Computed properties of Pd4CuAu (C2/m)

This crystal was built from Pd4CuIn (C2/m) by replacing In by Au.

r2SCAN: meta-GGA DFT (VASP), gave the structure
PBEsol: plane-wave DFT (GPAW), relaxed for itself
PET-OMAD-S: machine-learned potential, relaxed for itself
optB86b-vdW: plane-wave DFT (VASP), at the r2SCAN geometry

Computing times, on virtual CPUs of a shared Intel Xeon server
Method | k-points | One run
r2SCAN (VASP) | 11×11×7 | not given
r2SCAN (GPAW) | 11×11×7 | 9.8 min on 8 CPUs
PBEsol (GPAW) | 11×11×7 | 2.4 min on 8 CPUs
optB86b-vdW (VASP) | 11×11×7 | not given
PET-OMAD-S | n/a | under 1 s on 1 CPU
PBEsol+DMFT (w2dynamics) | 10×10×6 | not given
One run is the wall time to compute the 6-atom cell from scratch, at fixed geometry with those k-points, plus any analysis of its bands, orbitals and charges, which differs between methods. DMFT's k-points and times are for primitive cells, which can have fewer atoms, and one run covers its bands and all the iterations of its loop.

The density of states is a broadened average over interpolated bands, and can be 20% or more from the value at the Fermi level itself.

data_Pd4CuAu
_symmetry_space_group_name_H-M 'C2/m'
_symmetry_Int_Tables_number 12
_cell_length_a 8.751
_cell_length_b 3.938
_cell_length_c 5.496
_cell_angle_alpha 90
_cell_angle_beta 109.26
_cell_angle_gamma 90
loop_
_atom_site_label
_atom_site_fract_x
_atom_site_fract_y
_atom_site_fract_z
Cu1 0 0 0
Pd1 0.33 0 0.1616
Pd2 0.6612 0 0.3235
Au1 0 0 0.5

Property | Method and value
Formation energy (eV/atom) | r2SCAN gives −0.067, PBEsol gives −0.047, PET-OMAD-S gives −0.056
Volume per atom (Å³) | r2SCAN gives 14.90, PBEsol gives 14.58, PET-OMAD-S gives 14.45
Bulk modulus (GPa) | PET-OMAD-S gives 182
Density of states at E_F (states/eV per atom) | r2SCAN gives 1.25, PBEsol gives 1.38, optB86b-vdW gives 1.38

It has no band gap in r2SCAN, and the states at the Fermi level are mainly Pd d. Dynamical mean-field theory (PBEsol+DMFT in w2dynamics; U = 5.1 eV and J = 0.7 eV on Pd d) describes the paramagnet at 600 K. Such results depend on U and J. The paramagnet is a Fermi liquid. It has a mass enhancement of 1.1 and no large unscreened d moment.

At 0 K, PET-OMAD-S finds no imaginary vibration in a supercell of 48 atoms.